Relaxed structures: CsWBr6

Biaxial strain was applied to CsWBr6 in the (0001) plane. Positive strain is tensile. Indices refer to the conventional cell of the ordered crystal (R-3m). The atoms and the rest of the lattice relaxed, so that the only stress is the imposed one.

CsWBr6 (R-3m), relaxed in r2SCAN (our DFT code):
{"group": "R-3m", "cell": {"a": 10.238, "c": 9.235}, "sites": [["Br", "18h", 0.1039, 0.5519, 0.3223], ["Cs", "3a", 0, 0, 0], ["W", "3b", 0, 0, 0.5]]}

CsWBr6 (R-3m), relaxed in PBEsol (our DFT code):
{"group": "R-3m", "cell": {"a": 10.061, "c": 9.056}, "sites": [["Br", "18h", 0.101, 0.5505, 0.3245], ["Cs", "3a", 0, 0, 0], ["W", "3b", 0, 0, 0.5]]}

CsWBr6 (R-3m), relaxed in r2SCAN+SOC (our DFT code):
{"group": "R-3m", "cell": {"a": 10.263, "c": 9.242}, "sites": [["Br", "18h", 0.1043, 0.5521, 0.3222], ["Cs", "3a", 0, 0, 0], ["W", "3b", 0, 0, 0.5]]}

CsWBr6 (R-3m), relaxed in mBEEF (VASP):
{"group": "R-3m", "cell": {"a": 10.418, "c": 9.427}, "sites": [["Br", "18h", 0.1088, 0.5544, 0.3188], ["Cs", "3a", 0, 0, 0], ["W", "3b", 0, 0, 0.5]]}

CsWBr6 (R-3m), relaxed in HSE06 (our DFT code):
{"group": "R-3m", "cell": {"a": 10.574, "c": 9.324}, "sites": [["Br", "18h", 0.1108, 0.2215, 0.6535], ["Cs", "3a", 0, 0, 0], ["W", "3b", 0, 0, 0.5]]}

CsWBr6 (R-3m), relaxed in LDA (SIESTA):
{"group": "R-3m", "cell": {"a": 9.571, "c": 8.729}, "sites": [["Br", "18h", 0.0911, 0.5456, 0.3284], ["Cs", "3a", 0, 0, 0], ["W", "3b", 0, 0, 0.5]]}

CsWBr6 (R-3m), +1.5% biaxial strain in the (0001) plane, relaxed in r2SCAN (our DFT code):
{"group": "R-3m", "cell": {"a": 10.397, "c": 9.19}, "sites": [["Br", "18h", 0.1069, 0.5535, 0.3228], ["Cs", "3a", 0, 0, 0], ["W", "3b", 0, 0, 0.5]]}

CsWBr6 (R-3m), +1.5% biaxial strain in the (0001) plane, relaxed in PBEsol (our DFT code):
{"group": "R-3m", "cell": {"a": 10.212, "c": 9.008}, "sites": [["Br", "18h", 0.104, 0.552, 0.3251], ["Cs", "3a", 0, 0, 0], ["W", "3b", 0, 0, 0.5]]}

CsWBr6 (R-3m), +1.5% biaxial strain in the (0001) plane, relaxed in r2SCAN+SOC (our DFT code):
{"group": "R-3m", "cell": {"a": 10.417, "c": 9.195}, "sites": [["Br", "18h", 0.1072, 0.5536, 0.3228], ["Cs", "3a", 0, 0, 0], ["W", "3b", 0, 0, 0.5]]}

CsWBr6 (R-3m), +1.5% biaxial strain in the (0001) plane, relaxed in mBEEF (VASP):
{"group": "R-3m", "cell": {"a": 10.574, "c": 9.358}, "sites": [["Br", "18h", 0.1109, 0.2218, 0.653], ["Cs", "3a", 0, 0, 0], ["W", "3b", 0, 0, 0.5]]}

CsWBr6 (R-3m), +1.5% biaxial strain in the (0001) plane, relaxed in HSE06 (our DFT code):
{"group": "R-3m", "cell": {"a": 10.731, "c": 9.268}, "sites": [["Br", "18h", 0.1093, 0.2185, 0.6543], ["Cs", "3a", 0, 0, 0], ["W", "3b", 0, 0, 0.5]]}

CsWBr6 (R-3m), +1.5% biaxial strain in the (0001) plane, relaxed in LDA (SIESTA):
{"group": "R-3m", "cell": {"a": 9.714, "c": 8.666}, "sites": [["Br", "18h", 0.0936, 0.5468, 0.3289], ["Cs", "3a", 0, 0, 0], ["W", "3b", 0, 0, 0.5]]}

CsWBr6 (R-3m), +3% biaxial strain in the (0001) plane, relaxed in r2SCAN (our DFT code):
{"group": "R-3m", "cell": {"a": 10.551, "c": 9.148}, "sites": [["Br", "18h", 0.1099, 0.5549, 0.3234], ["Cs", "3a", 0, 0, 0], ["W", "3b", 0, 0, 0.5]]}

CsWBr6 (R-3m), +3% biaxial strain in the (0001) plane, relaxed in PBEsol (our DFT code):
{"group": "R-3m", "cell": {"a": 10.363, "c": 8.964}, "sites": [["Br", "18h", 0.107, 0.5535, 0.3257], ["Cs", "3a", 0, 0, 0], ["W", "3b", 0, 0, 0.5]]}

CsWBr6 (R-3m), +3% biaxial strain in the (0001) plane, relaxed in r2SCAN+SOC (our DFT code):
{"group": "R-3m", "cell": {"a": 10.571, "c": 9.152}, "sites": [["Br", "18h", 0.1102, 0.5551, 0.3234], ["Cs", "3a", 0, 0, 0], ["W", "3b", 0, 0, 0.5]]}

CsWBr6 (R-3m), +3% biaxial strain in the (0001) plane, relaxed in mBEEF (VASP):
{"group": "R-3m", "cell": {"a": 10.73, "c": 9.292}, "sites": [["Br", "18h", 0.1095, 0.2189, 0.6538], ["Cs", "3a", 0, 0, 0], ["W", "3b", 0, 0, 0.5]]}

CsWBr6 (R-3m), +3% biaxial strain in the (0001) plane, relaxed in HSE06 (our DFT code):
{"group": "R-3m", "cell": {"a": 10.889, "c": 9.223}, "sites": [["Br", "18h", 0.1078, 0.2155, 0.6549], ["Cs", "3a", 0, 0, 0], ["W", "3b", 0, 0, 0.5]]}

CsWBr6 (R-3m), +3% biaxial strain in the (0001) plane, relaxed in LDA (SIESTA):
{"group": "R-3m", "cell": {"a": 9.858, "c": 8.608}, "sites": [["Br", "18h", 0.0963, 0.5481, 0.3294], ["Cs", "3a", 0, 0, 0], ["W", "3b", 0, 0, 0.5]]}

CsWBr6 (R-3m), +4.5% biaxial strain in the (0001) plane, relaxed in r2SCAN (our DFT code):
{"group": "R-3m", "cell": {"a": 10.704, "c": 9.11}, "sites": [["Br", "18h", 0.1102, 0.2205, 0.6572], ["Cs", "3a", 0, 0, 0], ["W", "3b", 0, 0, 0.5]]}

CsWBr6 (R-3m), +4.5% biaxial strain in the (0001) plane, relaxed in PBEsol (our DFT code):
{"group": "R-3m", "cell": {"a": 10.514, "c": 8.925}, "sites": [["Br", "18h", 0.1101, 0.555, 0.3263], ["Cs", "3a", 0, 0, 0], ["W", "3b", 0, 0, 0.5]]}

CsWBr6 (R-3m), +4.5% biaxial strain in the (0001) plane, relaxed in r2SCAN+SOC (our DFT code):
{"group": "R-3m", "cell": {"a": 10.725, "c": 9.114}, "sites": [["Br", "18h", 0.1101, 0.2202, 0.6572], ["Cs", "3a", 0, 0, 0], ["W", "3b", 0, 0, 0.5]]}

CsWBr6 (R-3m), +4.5% biaxial strain in the (0001) plane, relaxed in mBEEF (VASP):
{"group": "R-3m", "cell": {"a": 10.886, "c": 9.23}, "sites": [["Br", "18h", 0.1081, 0.2161, 0.6546], ["Cs", "3a", 0, 0, 0], ["W", "3b", 0, 0, 0.5]]}

CsWBr6 (R-3m), +4.5% biaxial strain in the (0001) plane, relaxed in HSE06 (our DFT code):
{"group": "R-3m", "cell": {"a": 11.048, "c": 9.183}, "sites": [["Br", "18h", 0.1063, 0.2126, 0.6554], ["Cs", "3a", 0, 0, 0], ["W", "3b", 0, 0, 0.5]]}

CsWBr6 (R-3m), +4.5% biaxial strain in the (0001) plane, relaxed in LDA (SIESTA):
{"group": "R-3m", "cell": {"a": 10.001, "c": 8.552}, "sites": [["Br", "18h", 0.099, 0.5495, 0.3301], ["Cs", "3a", 0, 0, 0], ["W", "3b", 0, 0, 0.5]]}

CsWBr6 (R-3m), +4.5% biaxial strain in the (0001) plane, other dimensions held, relaxed in r2SCAN (our DFT code):
{"group": "R-3m", "cell": {"a": 10.704, "c": 9.239}, "sites": [["Br", "18h", 0.1101, 0.2202, 0.6556], ["Cs", "3a", 0, 0, 0], ["W", "3b", 0, 0, 0.5]]}

CsWBr6 (R-3m), +4.5% biaxial strain in the (0001) plane, other dimensions held, relaxed in PBEsol (our DFT code):
{"group": "R-3m", "cell": {"a": 10.514, "c": 9.056}, "sites": [["Br", "18h", 0.1104, 0.5552, 0.3246], ["Cs", "3a", 0, 0, 0], ["W", "3b", 0, 0, 0.5]]}

CsWBr6 (R-3m), +4.5% biaxial strain in the (0001) plane, other dimensions held, relaxed in r2SCAN+SOC (our DFT code):
{"group": "R-3m", "cell": {"a": 10.725, "c": 9.242}, "sites": [["Br", "18h", 0.11, 0.2199, 0.6556], ["Cs", "3a", 0, 0, 0], ["W", "3b", 0, 0, 0.5]]}

CsWBr6 (R-3m), +4.5% biaxial strain in the (0001) plane, other dimensions held, relaxed in mBEEF (VASP):
{"group": "R-3m", "cell": {"a": 10.886, "c": 9.431}, "sites": [["Br", "18h", 0.1079, 0.2157, 0.652], ["Cs", "3a", 0, 0, 0], ["W", "3b", 0, 0, 0.5]]}

CsWBr6 (R-3m), +4.5% biaxial strain in the (0001) plane, other dimensions held, relaxed in HSE06 (our DFT code):
{"group": "R-3m", "cell": {"a": 11.048, "c": 9.325}, "sites": [["Br", "18h", 0.1061, 0.2123, 0.6535], ["Cs", "3a", 0, 0, 0], ["W", "3b", 0, 0, 0.5]]}

CsWBr6 (R-3m), +4.5% biaxial strain in the (0001) plane, other dimensions held, relaxed in LDA (SIESTA):
{"group": "R-3m", "cell": {"a": 10.001, "c": 8.729}, "sites": [["Br", "18h", 0.0997, 0.5499, 0.3284], ["Cs", "3a", 0, 0, 0], ["W", "3b", 0, 0, 0.5]]}
